Computed properties of AgAuZnSiTe4 (I-4)

This crystal was built from Cu2ZnSiTe4 (I-42m) by replacing Cu by Au, then replacing 50% of the Au by Ag in an ordered pattern.

Structure relaxed by r2SCAN in our DFT code. Relaxed separately: the hybrid HSE06 (our DFT code) and PBEsol (our DFT code).

Computing times, on virtual CPUs of a shared AMD EPYC server
Method | k-points | One run
r2SCAN (our DFT code) | 6×6×6 | 2.3 min on 1 CPU
r2SCAN (GPAW) | 6×6×6 | not given
PBEsol (our DFT code) | 6×6×6 | 83 s on 1 CPU
OFR2 (VASP) | 6×6×6 | not given
r2SCAN+D3(BJ) (GPAW) | 6×6×6 | not given
M06-HF (VASP) | 3×3×3 | not given
HSE06 (our DFT code) | 3×3×3 | 89 s on 1 CPU
One run is the wall time to compute the 8-atom cell from scratch, at fixed geometry with those k-points, plus any analysis of its bands, orbitals and charges, which differs between methods. Semilocal runs correct the energies, forces and stresses of HSE06 (our DFT code) for a coarse k-mesh, and a single run's time leaves them out.

Spin-orbit coupling is left out of the properties listed below, though the crystal holds Te. The HSE06 k-mesh is coarse, which can put its gap about 0.1 eV off.

Band gap (eV): r2SCAN gives 0.16, HSE06 gives 0.63, PBEsol gives 0.00
Formation energy (eV/atom): r2SCAN gives −0.165, HSE06 gives −0.228, PBEsol gives −0.080
Volume per atom (Å³): r2SCAN gives 29.66, HSE06 gives 29.81, PBEsol gives 28.91
Bulk modulus (GPa): PBEsol gives 53

The r2SCAN gap is so narrow that the bands may be crossed or inverted. M06-HF typically makes a semiconductor's gap 4.5 eV too wide. The hybrid M06-HF in the program VASP disagrees on the band gap, giving 5.25 eV.

At 0 K, r2SCAN finds no imaginary vibration at the zone centre, though local-orbital rev-vdW-DF2 in the program CP2K finds it unstable, with imaginary vibration at the zone centre (down to 31i cm⁻¹).

The crystal is tetragonal (I-4). Its primitive cell in JSON:
{"lattice_angstrom": [[-3.0528, 3.0528, 6.3646], [3.0528, -3.0528, 6.3646], [3.0528, 3.0528, -6.3646]], "species": ["Si", "Ag", "Au", "Zn", "Te", "Te", "Te", "Te"], "fractional": [[0.5, 0.5, 0.0], [0.25, 0.75, 0.5], [0.75, 0.25, 0.5], [0.0, 0.0, 0.0], [0.1397, 0.6202, 0.9954], [0.3798, 0.3752, 0.5195], [0.6248, 0.1443, 0.0046], [0.8557, 0.8603, 0.4805]]}